Crystal record: V6Zn2C (I4/mmm)

This crystal was derived from V6Al2C (Immm) by replacing Al by Zn.

PBEsol: plane-wave DFT, gave the structure
HSE06: hybrid DFT, relaxed for itself
PET-OMat-S: machine-learned potential, relaxed for itself
r2SCAN: meta-GGA DFT, relaxed for itself

Computing times, on virtual CPUs of a shared AMD EPYC server
Method | k-points | One run
PBEsol | 8×8×8 | 38 s on 1 CPU
r2SCAN | 8×8×8 | 42 s on 1 CPU
HSE06 | 8×8×8 | 74 s on 8 CPUs
PET-OMat-S | n/a | under 1 s on 1 CPU
One run is the wall time to compute the 9-atom cell from scratch, at fixed geometry with those k-points, plus any analysis of its bands, orbitals and charges, which differs between methods.

The formation energy's elemental references include diamond-cubic C. HSE06 tends to make a metal's bands too wide and its moments too large, so a GGA is often nearer to measurement. The density of states is a broadened average over interpolated bands, and can be 20% or more from the value at the Fermi level itself.

The crystal is tetragonal (I4/mmm). Its primitive cell in POSCAR format:
V6Zn2C
1.0
-2.835 2.8349 3.4694
2.835 -2.8349 3.4694
2.835 2.8349 -3.4694
C Zn V
1 2 6
Direct
0 0 0
0.25 0.75 0.5
0.75 0.25 0.5
0.2834 0.2834 0
0.7166 0.7166 0
0.2518 0.2518 0.5036
0.7482 0.7482 0.4964
0.7482 0.2518 0
0.2518 0.7482 0

Formation energy (eV/atom): PBEsol gives −0.143, HSE06 gives −0.189, PET-OMat-S gives −0.124, r2SCAN gives −0.175
Volume per atom (Å³): PBEsol gives 12.39, HSE06 gives 12.51, PET-OMat-S gives 12.94, r2SCAN gives 12.63
Bulk modulus (GPa): PBEsol gives 196, PET-OMat-S gives 176, r2SCAN gives 193
Density of states at E_F (states/eV per atom): PBEsol gives 0.71, HSE06 gives 0.23, r2SCAN gives 0.60
Shear modulus (GPa): PBEsol gives 83, PET-OMat-S gives 61, r2SCAN gives 84
Debye temperature from elasticity (K): PBEsol gives 507, PET-OMat-S gives 442, r2SCAN gives 513
Highest phonon at Γ (cm⁻¹): PBEsol gives 750, PET-OMat-S gives 714, r2SCAN gives 726

It has no band gap in PBEsol, and the states at the Fermi level are mainly V d. It has none in HSE06 either.

At 0 K, PBEsol finds no imaginary vibration in a supercell of 72 atoms.